Crystal record: Sn2OH2 (C2/m)

The starting structure is that of Sn2OF2 (C2/m), with F replaced by H.

We optimised the atoms and lattice with plane-wave rev-vdW-DF2 in VASP, keeping the symmetry. We then ran the hybrid HSE06@PBE (GPAW), r2SCAN (VASP) and all-electron LDA (FLEUR) on the result.

Computing times, on virtual CPUs of a shared server
Method | k-points | One run
rev-vdW-DF2 (VASP) | 4×4×5 | not given
LDA (FLEUR) | 4×4×5 | 5.9 min on 4 CPUs
r2SCAN (VASP) | 4×4×5 | not given
HSE06@PBE (GPAW) | 2×2×3 | not given
One run is the wall time to compute the 10-atom cell from scratch, at fixed geometry with those k-points, plus any analysis of its bands, orbitals and charges, which differs between methods.

The HSE06@PBE k-mesh misses a band edge, which was reached by a step of 0.40 eV along the rev-vdW-DF2 bands.

data_Sn2OH2
_symmetry_space_group_name_H-M 'C2/m'
_symmetry_Int_Tables_number 12
_cell_length_a 9.05
_cell_length_b 7.691
_cell_length_c 4.879
_cell_angle_alpha 90
_cell_angle_beta 95
_cell_angle_gamma 90
loop_
_atom_site_label
_atom_site_fract_x
_atom_site_fract_y
_atom_site_fract_z
H1 0.1779 0.3265 0.2307
O1 0.3971 0 0.2815
Sn1 0 0.286 0.5
Sn2 0.7791 0 0.0337

Property | Method and value
Band gap (eV) | rev-vdW-DF2 gives 0.36, HSE06@PBE gives 0.79, r2SCAN gives 0.59, LDA gives 0.15
Formation energy (eV/atom) | rev-vdW-DF2 gives −0.339
Volume per atom (Å³) | rev-vdW-DF2 gives 16.91
Harmonic-mean electron mass (m_e) | rev-vdW-DF2 gives 0.690
Harmonic-mean hole mass (m_e) | rev-vdW-DF2 gives 0.30, r2SCAN gives 0.30

In rev-vdW-DF2 the gap is direct; the valence edge is mainly H s, Sn s and Sn p. Local-orbital LDA in the program SIESTA disagrees on the volume per atom, giving 14.93 Å³.